Relaxed structures: Cu2HgSnTe4

In Cu2HgSnTe4, one Cu atom in 8 was replaced by Zn, Ag or Cd. All runs used one cell of 32 atoms, in which the atoms and the lattice relaxed.

Cu2HgSnTe4 (I-42m), relaxed in r2SCAN0+SOC (our DFT code):
{"group": "I-42m", "cell": {"a": 6.23, "c": 12.312}, "sites": [["Cu", "4d", 0, 0.5, 0.25], ["Hg", "2a", 0, 0, 0], ["Sn", "2b", 0, 0, 0.5], ["Te", "8i", 0.2464, 0.2464, 0.361]]}

Cu2HgSnTe4 (I-42m), relaxed in LDA (CP2K):
{"group": "I-42m", "cell": {"a": 6.177, "c": 12.195}, "sites": [["Cu", "4d", 0, 0.5, 0.25], ["Hg", "2a", 0, 0, 0], ["Sn", "2b", 0, 0, 0.5], ["Te", "8i", 0.2482, 0.2482, 0.3571]]}

Zn substituting for Cu in Cu2HgSnTe4 (I-42m), 1 in 8, relaxed in r2SCAN (our DFT code):
{"group": "I-4", "cell": {"a": 8.893, "c": 24.868}, "sites": [["Cu", "2a", 0, 0, 0], ["Cu", "2b", 0, 0, 0.5], ["Cu", "2c", 0, 0.5, 0.25], ["Cu", "4e", 0, 0, 0.2481], ["Cu", "4f", 0, 0.5, 0.0009], ["Hg", "8g", 0.2411, 0.7514, 0.1227], ["Sn", "8g", 0.2468, 0.2485, 0.1243], ["Te", "8g", 0.0011, 0.2508, 0.1966], ["Te", "8g", 0.0013, 0.7564, 0.694], ["Te", "8g", 0.0016, 0.7495, 0.9474], ["Te", "8g", 0.0024, 0.7507, 0.4465], ["Zn", "2d", 0, 0.5, 0.75]]}

Zn substituting for Cu in Cu2HgSnTe4 (I-42m), 1 in 8, relaxed in PBEsol (our DFT code):
{"group": "I-4", "cell": {"a": 8.813, "c": 24.641}, "sites": [["Cu", "2a", 0, 0, 0], ["Cu", "2b", 0, 0, 0.5], ["Cu", "2c", 0, 0.5, 0.25], ["Cu", "4e", 0, 0, 0.248], ["Cu", "4f", 0, 0.5, 0.0008], ["Hg", "8g", 0.2427, 0.7513, 0.1231], ["Sn", "8g", 0.2461, 0.2485, 0.124], ["Te", "8g", 0.0004, 0.2505, 0.948], ["Te", "8g", 0.0004, 0.7506, 0.4472], ["Te", "8g", 0.0005, 0.749, 0.1972], ["Te", "8g", 0.002, 0.7574, 0.6944], ["Zn", "2d", 0, 0.5, 0.75]]}

Zn substituting for Cu in Cu2HgSnTe4 (I-42m), 1 in 8, relaxed in r2SCAN+rVV10 (our DFT code):
{"group": "I-4", "cell": {"a": 8.838, "c": 24.719}, "sites": [["Cu", "2a", 0, 0, 0], ["Cu", "2b", 0, 0, 0.5], ["Cu", "2c", 0, 0.5, 0.25], ["Cu", "4e", 0, 0, 0.2482], ["Cu", "4f", 0, 0.5, 0.001], ["Hg", "8g", 0.241, 0.7515, 0.1227], ["Sn", "8g", 0.2467, 0.2484, 0.1243], ["Te", "8g", 0.0007, 0.2509, 0.1968], ["Te", "8g", 0.0013, 0.7494, 0.9476], ["Te", "8g", 0.0019, 0.7565, 0.694], ["Te", "8g", 0.0021, 0.7508, 0.4466], ["Zn", "2d", 0, 0.5, 0.75]]}

Zn substituting for Cu in Cu2HgSnTe4 (I-42m), 1 in 8, relaxed in HSE06 (our DFT code):
{"group": "I-4", "cell": {"a": 8.924, "c": 24.856}, "sites": [["Cu", "2a", 0, 0, 0], ["Cu", "2b", 0, 0, 0.5], ["Cu", "2c", 0, 0.5, 0.25], ["Cu", "4e", 0, 0, 0.2479], ["Cu", "4f", 0, 0.5, 0.0008], ["Hg", "8g", 0.2418, 0.7513, 0.1228], ["Sn", "8g", 0.2469, 0.2486, 0.1243], ["Te", "8g", 0, 0.2446, 0.6931], ["Te", "8g", 0.0023, 0.251, 0.1954], ["Te", "8g", 0.0027, 0.7495, 0.9461], ["Te", "8g", 0.0034, 0.7507, 0.4452], ["Zn", "2d", 0, 0.5, 0.75]]}

Zn substituting for Cu in Cu2HgSnTe4 (I-42m), 1 in 8, relaxed in LDA (CP2K):
{"group": "I-4", "cell": {"a": 8.767, "c": 24.542}, "sites": [["Cu", "2a", 0, 0, 0], ["Cu", "2b", 0, 0, 0.5], ["Cu", "2c", 0, 0.5, 0.25], ["Cu", "4e", 0, 0, 0.2478], ["Cu", "4f", 0, 0.5, 0.001], ["Hg", "8g", 0.2437, 0.7515, 0.1232], ["Sn", "8g", 0.2465, 0.2482, 0.1241], ["Te", "8g", 0.0002, 0.2512, 0.1967], ["Te", "8g", 0.0006, 0.7493, 0.9477], ["Te", "8g", 0.0012, 0.757, 0.6944], ["Te", "8g", 0.0015, 0.7508, 0.4466], ["Zn", "2d", 0, 0.5, 0.75]]}

Ag substituting for Cu in Cu2HgSnTe4 (I-42m), 1 in 8, relaxed in r2SCAN (our DFT code):
{"group": "I-4", "cell": {"a": 8.906, "c": 24.795}, "sites": [["Ag", "2d", 0, 0.5, 0.75], ["Cu", "2a", 0, 0, 0], ["Cu", "2b", 0, 0, 0.5], ["Cu", "2c", 0, 0.5, 0.25], ["Cu", "4e", 0, 0, 0.249], ["Cu", "4f", 0, 0.5, 0.5022], ["Hg", "8g", 0.2454, 0.7476, 0.1235], ["Sn", "8g", 0.2471, 0.2527, 0.1239], ["Te", "8g", 0.0027, 0.2367, 0.6916], ["Te", "8g", 0.0031, 0.2504, 0.1962], ["Te", "8g", 0.0033, 0.7514, 0.9457], ["Te", "8g", 0.0034, 0.7475, 0.448]]}

Ag substituting for Cu in Cu2HgSnTe4 (I-42m), 1 in 8, relaxed in PBEsol (our DFT code):
{"group": "I-4", "cell": {"a": 8.822, "c": 24.597}, "sites": [["Ag", "2d", 0, 0.5, 0.75], ["Cu", "2a", 0, 0, 0], ["Cu", "2b", 0, 0, 0.5], ["Cu", "2c", 0, 0.5, 0.25], ["Cu", "4e", 0, 0, 0.2491], ["Cu", "4f", 0, 0.5, 0.5023], ["Hg", "8g", 0.2452, 0.7473, 0.1235], ["Sn", "8g", 0.2472, 0.2526, 0.124], ["Te", "8g", 0.0001, 0.2374, 0.6926], ["Te", "8g", 0.0009, 0.2504, 0.1971], ["Te", "8g", 0.0009, 0.7515, 0.9464], ["Te", "8g", 0.0012, 0.7476, 0.4488]]}

Ag substituting for Cu in Cu2HgSnTe4 (I-42m), 1 in 8, relaxed in r2SCAN+rVV10 (our DFT code):
{"group": "I-4", "cell": {"a": 8.85, "c": 24.641}, "sites": [["Ag", "2d", 0, 0.5, 0.75], ["Cu", "2a", 0, 0, 0], ["Cu", "2b", 0, 0, 0.5], ["Cu", "2c", 0, 0.5, 0.25], ["Cu", "4e", 0, 0, 0.2489], ["Cu", "4f", 0, 0.5, 0.5024], ["Hg", "8g", 0.2449, 0.7474, 0.1234], ["Sn", "8g", 0.2471, 0.2527, 0.124], ["Te", "8g", 0.0019, 0.2367, 0.6917], ["Te", "8g", 0.0026, 0.2504, 0.1964], ["Te", "8g", 0.0029, 0.7516, 0.9457], ["Te", "8g", 0.0031, 0.7474, 0.4483]]}

Ag substituting for Cu in Cu2HgSnTe4 (I-42m), 1 in 8, relaxed in HSE06 (our DFT code):
{"group": "I-4", "cell": {"a": 8.918, "c": 24.811}, "sites": [["Ag", "2d", 0, 0.5, 0.75], ["Cu", "2a", 0, 0, 0], ["Cu", "2b", 0, 0, 0.5], ["Cu", "2c", 0, 0.5, 0.25], ["Cu", "4e", 0, 0, 0.2485], ["Cu", "4f", 0, 0.5, 0.5022], ["Hg", "8g", 0.2463, 0.7477, 0.1235], ["Sn", "8g", 0.2473, 0.7479, 0.3761], ["Te", "8g", 0.004, 0.2377, 0.6909], ["Te", "8g", 0.0047, 0.7475, 0.4467], ["Te", "8g", 0.0047, 0.2508, 0.1946], ["Te", "8g", 0.0049, 0.7514, 0.9444]]}

Ag substituting for Cu in Cu2HgSnTe4 (I-42m), 1 in 8, relaxed in r2SCAN0+SOC (our DFT code):
{"group": "I-4", "cell": {"a": 8.845, "c": 24.765}, "sites": [["Ag", "2d", 0, 0.5, 0.75], ["Cu", "2a", 0, 0, 0], ["Cu", "2b", 0, 0, 0.5], ["Cu", "2c", 0, 0.5, 0.25], ["Cu", "4e", 0, 0, 0.2485], ["Cu", "4f", 0, 0.5, 0.5023], ["Hg", "8g", 0.246, 0.7476, 0.1234], ["Sn", "8g", 0.2472, 0.7478, 0.3761], ["Te", "8g", 0.0031, 0.2375, 0.6904], ["Te", "8g", 0.0039, 0.2508, 0.1942], ["Te", "8g", 0.004, 0.7474, 0.4464], ["Te", "8g", 0.0042, 0.7515, 0.944]]}

Ag substituting for Cu in Cu2HgSnTe4 (I-42m), 1 in 8, relaxed in LDA (CP2K):
{"group": "I-4", "cell": {"a": 8.779, "c": 24.47}, "sites": [["Ag", "2d", 0, 0.5, 0.75], ["Cu", "2a", 0, 0, 0], ["Cu", "2b", 0, 0, 0.5], ["Cu", "2c", 0, 0.5, 0.25], ["Cu", "4e", 0, 0, 0.2489], ["Cu", "4f", 0, 0.5, 0.5021], ["Hg", "8g", 0.2457, 0.7475, 0.1236], ["Sn", "8g", 0.2474, 0.2523, 0.124], ["Te", "8g", 0.0014, 0.2374, 0.6922], ["Te", "8g", 0.002, 0.2505, 0.1965], ["Te", "8g", 0.002, 0.7514, 0.946], ["Te", "8g", 0.0026, 0.7477, 0.4482]]}

Cd substituting for Cu in Cu2HgSnTe4 (I-42m), 1 in 8, relaxed in r2SCAN (our DFT code):
{"group": "I-4", "cell": {"a": 8.94, "c": 24.923}, "sites": [["Cd", "2d", 0, 0.5, 0.75], ["Cu", "2a", 0, 0, 0], ["Cu", "2b", 0, 0, 0.5], ["Cu", "2c", 0, 0.5, 0.25], ["Cu", "4e", 0, 0, 0.2476], ["Cu", "4f", 0, 0.5, 0.5012], ["Hg", "8g", 0.2363, 0.7493, 0.1213], ["Sn", "8g", 0.2445, 0.2511, 0.1234], ["Te", "8g", 0.0013, 0.251, 0.1967], ["Te", "8g", 0.0019, 0.7683, 0.69], ["Te", "8g", 0.0022, 0.7508, 0.9469], ["Te", "8g", 0.0028, 0.7485, 0.4481]]}

Cd substituting for Cu in Cu2HgSnTe4 (I-42m), 1 in 8, relaxed in PBEsol (our DFT code):
{"group": "I-4", "cell": {"a": 8.857, "c": 24.697}, "sites": [["Cd", "2d", 0, 0.5, 0.75], ["Cu", "2a", 0, 0, 0], ["Cu", "2b", 0, 0, 0.5], ["Cu", "2c", 0, 0.5, 0.25], ["Cu", "4e", 0, 0, 0.2474], ["Cu", "4f", 0, 0.5, 0.5013], ["Hg", "8g", 0.238, 0.749, 0.1218], ["Sn", "8g", 0.2439, 0.2509, 0.1231], ["Te", "8g", 0.0001, 0.2491, 0.9475], ["Te", "8g", 0.0002, 0.7488, 0.1973], ["Te", "8g", 0.0008, 0.7485, 0.4488], ["Te", "8g", 0.0025, 0.7691, 0.6905]]}

Cd substituting for Cu in Cu2HgSnTe4 (I-42m), 1 in 8, relaxed in r2SCAN+rVV10 (our DFT code):
{"group": "I-4", "cell": {"a": 8.883, "c": 24.771}, "sites": [["Cd", "2d", 0, 0.5, 0.75], ["Cu", "2a", 0, 0, 0], ["Cu", "2b", 0, 0, 0.5], ["Cu", "2c", 0, 0.5, 0.25], ["Cu", "4e", 0, 0, 0.2476], ["Cu", "4f", 0, 0.5, 0.5013], ["Hg", "8g", 0.2357, 0.7492, 0.1212], ["Sn", "8g", 0.2445, 0.251, 0.1235], ["Te", "8g", 0.0008, 0.251, 0.197], ["Te", "8g", 0.0021, 0.7508, 0.947], ["Te", "8g", 0.0027, 0.7485, 0.4483], ["Te", "8g", 0.003, 0.7685, 0.6899]]}

Cd substituting for Cu in Cu2HgSnTe4 (I-42m), 1 in 8, relaxed in HSE06 (our DFT code):
{"group": "I-4", "cell": {"a": 8.966, "c": 24.927}, "sites": [["Cd", "2d", 0, 0.5, 0.75], ["Cu", "2a", 0, 0, 0], ["Cu", "2b", 0, 0, 0.5], ["Cu", "2c", 0, 0.5, 0.25], ["Cu", "4e", 0, 0, 0.247], ["Cu", "4f", 0, 0.5, 0.5011], ["Hg", "8g", 0.2381, 0.7492, 0.1216], ["Sn", "8g", 0.2449, 0.2511, 0.1233], ["Te", "8g", 0.0002, 0.7667, 0.6895], ["Te", "8g", 0.0027, 0.2514, 0.1952], ["Te", "8g", 0.003, 0.7508, 0.9455], ["Te", "8g", 0.0034, 0.7486, 0.4467]]}

Cd substituting for Cu in Cu2HgSnTe4 (I-42m), 1 in 8, relaxed in LDA (CP2K):
{"group": "I-4", "cell": {"a": 8.811, "c": 24.593}, "sites": [["Cd", "2d", 0, 0.5, 0.75], ["Cu", "2a", 0, 0, 0], ["Cu", "2b", 0, 0, 0.5], ["Cu", "2c", 0, 0.5, 0.25], ["Cu", "4e", 0, 0, 0.247], ["Cu", "4f", 0, 0.5, 0.5011], ["Hg", "8g", 0.239, 0.7493, 0.1218], ["Sn", "8g", 0.2443, 0.2506, 0.1233], ["Te", "8g", 0.0003, 0.2515, 0.1968], ["Te", "8g", 0.0011, 0.7507, 0.9472], ["Te", "8g", 0.0021, 0.7487, 0.4483], ["Te", "8g", 0.0021, 0.7691, 0.6904]]}
